CsRbAuP (P21/m)

The starting structure is a calculated one from the Open Quantum Materials Database.

Method
Our DFT code relaxed the cell in r2SCAN, with our DFT code's soft PAW datasets, plane waves to 500 eV, Gaussian smearing of 0.02 eV. That geometry also served for the hybrid HSE06 (our DFT code). A copy was also relaxed with PBEsol (our DFT code).

Computing times, on virtual CPUs of a shared AMD EPYC server
Method | k-points | One run
r2SCAN (our DFT code) | 4×4×4 | 67 s on 1 CPU
PBEsol (our DFT code) | 4×4×4 | 43 s on 1 CPU
r2SCAN+D3(BJ)-ATM (our DFT code) | 4×4×4 | 36 s on 1 CPU
DSH (VASP) | 2×2×2 | not given
HSE06 (our DFT code) | 2×2×2 | 42 s on 1 CPU
RPA@r2SCAN (VASP) | n/a | not given
One run is the wall time to compute the 8-atom cell from scratch, at fixed geometry with those k-points, plus any analysis of its bands, orbitals and charges, which differs between methods. One run of DSH (VASP) leaves out the run for its permittivity. The RPA's time for a cell covers about twenty starts of its program, on the primitive cell and several k-meshes, which count as one run.

The formation energy's elemental references include orthorhombic P.

Structure
The crystal is monoclinic (P21/m). Its primitive cell in extended XYZ format, in Å:
8
Lattice="6.7298 0 0.047 0 6.5711 0 -2.1526 0 6.0143" pbc="T T T"
P 3.36 4.928 4.801
P 1.218 1.643 1.261
Rb 2.958 4.928 1.184
Rb 1.619 1.643 4.878
Cs -0.011 4.928 3.271
Cs 4.588 1.643 2.79
Au 0 3.286 0
Au 0 0 0

Stability
At 0 K, r2SCAN finds no imaginary vibration at the zone centre. The RPA's numerical error is about 5 meV per atom in a crystal with a clear gap and 15 in one without, or at times three times that, so it doesn't resolve smaller differences. In RPA@r2SCAN (VASP), at the r2SCAN geometry, this crystal's formation energy from the elements is −0.522 eV/atom.

Properties
Property | Method and value
Band gap (eV) | r2SCAN gives 0.98, HSE06 gives 1.38, PBEsol gives 0.67
Formation energy (eV/atom) | r2SCAN gives −0.576, PBEsol gives −0.456
Volume per atom (Å³) | r2SCAN gives 33.33, PBEsol gives 31.81
Bulk modulus (GPa) | PBEsol gives 20
Harmonic-mean electron mass (m_e) | r2SCAN gives 0.407, PBEsol gives 0.369
Harmonic-mean hole mass (m_e) | r2SCAN gives 1.13, PBEsol gives 0.94

In r2SCAN the gap is indirect. AK13 in the program VASP disagrees on the harmonic-mean hole mass, giving 1.82 m_e. The hybrid DSH in the program VASP disagrees on the band gap, giving 1.88 eV. The machine-learned potential MACE-MPA-0 has no result, as it relaxes the crystal to another structure.